Relaxed structures: BaNi2Zn3

Shear strain was applied to BaNi2Zn3 between [001] and [010]. The strain is the decrease of the right angle between them, in hundredths of a radian. Indices refer to the conventional cell of the ordered crystal (Cmcm). Only the atoms relaxed in the strained cells.

BaNi2Zn3 (Cmcm), +1.12% shear strain between [001] and [010], relaxed in r2SCAN (VASP):
{"group": "C2/m", "cell": {"a": 7.848, "b": 10.497, "c": 5.168, "beta": 90.64}, "sites": [["Ba", "4i", 0.1579, 0, 0.75], ["Ni", "4g", 0, 0.3054, 0], ["Ni", "4h", 0, 0.3046, 0.5], ["Zn", "4i", 0.0679, 0.5, 0.7496], ["Zn", "8j", 0.2305, 0.2053, 0.2498]]}

BaNi2Zn3 (Cmcm), +1.12% shear strain between [001] and [010], relaxed in PBEsol (VASP):
{"group": "C2/m", "cell": {"a": 7.823, "b": 10.334, "c": 5.131, "beta": 90.64}, "sites": [["Ba", "4i", 0.158, 0, 0.75], ["Ni", "4g", 0, 0.3033, 0], ["Ni", "4h", 0, 0.3022, 0.5], ["Zn", "4i", 0.0662, 0.5, 0.7494], ["Zn", "8j", 0.23, 0.2032, 0.2499]]}

BaNi2Zn3 (Cmcm), +2.25% shear strain between [001] and [010], relaxed in r2SCAN (VASP):
{"group": "C2/m", "cell": {"a": 7.848, "b": 10.497, "c": 5.169, "beta": 91.29}, "sites": [["Ba", "4i", 0.1579, 0, 0.75], ["Ni", "4g", 0, 0.3058, 0], ["Ni", "4h", 0, 0.3041, 0.5], ["Zn", "4i", 0.0678, 0.5, 0.7491], ["Zn", "8j", 0.2303, 0.2051, 0.2497]]}

BaNi2Zn3 (Cmcm), +2.25% shear strain between [001] and [010], relaxed in PBEsol (VASP):
{"group": "C2/m", "cell": {"a": 7.823, "b": 10.334, "c": 5.131, "beta": 91.29}, "sites": [["Ba", "4i", 0.158, 0, 0.7499], ["Ni", "4g", 0, 0.3039, 0], ["Ni", "4h", 0, 0.3017, 0.5], ["Zn", "4i", 0.0663, 0.5, 0.7488], ["Zn", "8j", 0.2298, 0.2031, 0.2497]]}

BaNi2Zn3 (Cmcm), +3.38% shear strain between [001] and [010], relaxed in r2SCAN (VASP):
{"group": "C2/m", "cell": {"a": 7.849, "b": 10.497, "c": 5.169, "beta": 91.94}, "sites": [["Ba", "4i", 0.1579, 0, 0.7499], ["Ni", "4g", 0, 0.3063, 0], ["Ni", "4h", 0, 0.3037, 0.5], ["Zn", "4i", 0.0679, 0.5, 0.7485], ["Zn", "8j", 0.23, 0.2048, 0.2496]]}

BaNi2Zn3 (Cmcm), +3.38% shear strain between [001] and [010], relaxed in PBEsol (VASP):
{"group": "C2/m", "cell": {"a": 7.824, "b": 10.334, "c": 5.131, "beta": 91.94}, "sites": [["Ba", "4i", 0.158, 0, 0.7498], ["Ni", "4g", 0, 0.3046, 0], ["Ni", "4h", 0, 0.3012, 0.5], ["Zn", "4i", 0.0665, 0.5, 0.7482], ["Zn", "8j", 0.2296, 0.2029, 0.2496]]}
